Relaxed structures: CsRbHgF6

One point defect at a time was put into CsRbHgF6: Rb interstitial; H interstitial. The perfect cell has 27 atoms. Its lattice was held, and the atoms relaxed.

CsRbHgF6 (P3m1), relaxed in r2SCAN+SOC:
{"group": "P3m1", "cell": {"a": 6.203, "c": 4.942}, "sites": [["Cs", "1a", 0, 0, 0.9979], ["F", "3d", 0.0003, 0.5001, 0.9253], ["F", "3d", 0.3413, 0.1707, 0.483], ["Hg", "1c", "2/3", "1/3", 0.7101], ["Rb", "1b", "1/3", "2/3", 0.4283]]}

A neutral Rb interstitial in CsRbHgF6 (P3m1), 27-atom cell, relaxed in r2SCAN:
{"group": "R3", "cell": {"a": 10.713, "c": 14.946}, "sites": [["Cs", "9b", 0.0025, 0.3269, 0.3397], ["F", "9b", 0.0003, 0.1773, 0.5278], ["F", "9b", 0.0043, 0.8362, 0.6912], ["F", "9b", 0.1517, 0.6686, 0.6686], ["F", "9b", 0.1641, 0.0029, 0.8384], ["F", "9b", 0.1652, 0.6667, 0.0561], ["F", "9b", 0.1658, 0.0016, 0.1444], ["Hg", "3a", 0, 0, 0.0563], ["Hg", "3a", 0, 0, 0.4708], ["Hg", "3a", 0, 0, 0.7631], ["Rb", "3a", 0, 0, 0.2659], ["Rb", "9b", 0.0028, 0.6577, 0.5169]]}

A neutral Rb interstitial in CsRbHgF6 (P3m1), 27-atom cell, relaxed in PBEsol:
{"group": "R3", "cell": {"a": 10.661, "c": 15.043}, "sites": [["Cs", "9b", 0.0033, 0.3402, 0.6739], ["F", "9b", 0.0002, 0.8187, 0.6682], ["F", "9b", 0.0003, 0.1773, 0.1949], ["F", "9b", 0.0037, 0.8344, 0.359], ["F", "9b", 0.1655, 0.6668, 0.7223], ["F", "9b", 0.166, 0.0025, 0.5039], ["F", "9b", 0.1675, 0.0049, 0.8113], ["Hg", "3a", 0, 0, 0.1367], ["Hg", "3a", 0, 0, 0.43], ["Hg", "3a", 0, 0, 0.7246], ["Rb", "3a", 0, 0, 0.9326], ["Rb", "9b", 0.0056, 0.6799, 0.516]]}

A neutral Rb interstitial in CsRbHgF6 (P3m1), 27-atom cell, relaxed in r2SCAN+SOC:
{"group": "R3", "cell": {"a": 10.744, "c": 14.826}, "sites": [["Cs", "9b", 0.0024, 0.3261, 0.0063], ["F", "9b", 0.0007, 0.8327, 0.0571], ["F", "9b", 0.004, 0.8369, 0.3573], ["F", "9b", 0.1519, 0.668, 0.3352], ["F", "9b", 0.1565, 0.489, 0.861], ["F", "9b", 0.1633, 0.0027, 0.5052], ["F", "9b", 0.1656, 0.0023, 0.8106], ["Hg", "3a", 0, 0, 0.139], ["Hg", "3a", 0, 0, 0.4296], ["Hg", "3a", 0, 0, 0.7219], ["Rb", "3a", 0, 0, 0.9328], ["Rb", "9b", 0.0021, 0.6566, 0.1835]]}

A neutral H interstitial in CsRbHgF6 (P3m1), 27-atom cell, relaxed in r2SCAN:
28
Lattice="3.0927 -5.3567 -4.9819 -6.1853 0 -4.9819 3.0927 5.3567 -4.9819" pbc="T T T"
F -1.446 -2.754 -10.393
F 3.057 0.09 -10.418
F -1.767 2.554 -10.321
Cs -0.052 -0.012 -9.915
F 1.502 -2.749 -9.666
H 1.369 -3.512 -8.863
Rb -3.287 -1.811 -7.861
Rb 0.148 3.687 -7.895
Rb 3.378 -1.775 -7.813
F 4.682 0.831 -7.587
F 1.721 0.867 -7.592
F -1.673 -4.394 -7.51
F -0.323 -1.839 -7.498
F -1.364 1.15 -7.482
F -2.903 3.526 -7.485
Hg 3.06 1.709 -6.45
Hg -3.034 1.785 -6.532
Hg -0.231 -3.517 -6.4
F -3.071 0.054 -5.557
F 1.399 -2.765 -5.476
F 3.146 -0.186 -5.352
F 1.46 2.742 -5.429
F -2.021 -2.556 -5.301
Cs 0.111 -0.08 -5.034
F -1.742 1.039 -3.048
F -0.017 -1.833 -2.675
F 1.412 0.914 -2.705
Cs -0.026 0.028 -0.207

A neutral H interstitial in CsRbHgF6 (P3m1), 27-atom cell, relaxed in PBEsol:
28
Lattice="3.0775 -5.3304 -5.0143 -6.1551 0 -5.0143 3.0775 5.3304 -5.0143" pbc="T T T"
F -1.46 -2.72 -10.48
F 3.044 0.066 -10.546
F -1.693 2.566 -10.422
Cs -0.049 -0.001 -9.96
F 1.496 -2.741 -9.709
H 1.342 -3.524 -8.918
Rb -3.272 -1.776 -7.861
Rb 3.368 -1.763 -7.862
Rb 0.168 3.633 -7.934
F 1.695 0.82 -7.638
F 4.677 0.818 -7.629
F -1.74 -4.334 -7.533
F -0.356 -1.79 -7.541
F -1.352 1.15 -7.506
F -2.883 3.54 -7.504
Hg -3.022 1.79 -6.564
Hg -0.249 -3.494 -6.47
Hg 3.067 1.694 -6.506
F 1.386 -2.753 -5.556
F -3.063 0.051 -5.595
F 1.488 2.708 -5.471
F 3.146 -0.181 -5.397
F -1.995 -2.531 -5.31
Cs 0.129 -0.081 -5.058
F -1.77 0.984 -3.081
F -0.001 -1.825 -2.685
F 1.394 0.903 -2.711
Cs -0.026 0.029 -0.24

A neutral H interstitial in CsRbHgF6 (P3m1), 27-atom cell, relaxed in r2SCAN+SOC:
28
Lattice="3.1016 -5.3722 -4.942 -6.2032 0 -4.942 3.1016 5.3722 -4.942" pbc="T T T"
F -1.444 -2.765 -10.309
F 3.07 0.099 -10.326
F -1.785 2.565 -10.221
Cs -0.053 -0.011 -9.84
F 1.515 -2.754 -9.592
H 1.386 -3.521 -8.792
Rb -3.298 -1.824 -7.79
Rb 3.391 -1.771 -7.753
Rb 0.144 3.698 -7.834
F -1.658 -4.415 -7.46
F 4.689 0.839 -7.523
F 1.731 0.871 -7.538
F -0.324 -1.859 -7.445
F -1.385 1.156 -7.427
F -2.91 3.533 -7.431
Hg -3.05 1.791 -6.485
Hg 3.065 1.717 -6.394
Hg -0.229 -3.529 -6.346
F -3.089 0.062 -5.506
F 1.398 -2.776 -5.429
F 1.463 2.749 -5.385
F -2.02 -2.579 -5.265
F 3.154 -0.174 -5.301
Cs 0.11 -0.083 -5.001
F -1.734 1.042 -3.02
F -0.02 -1.844 -2.653
F 1.41 0.922 -2.683
Cs -0.029 0.029 -0.203
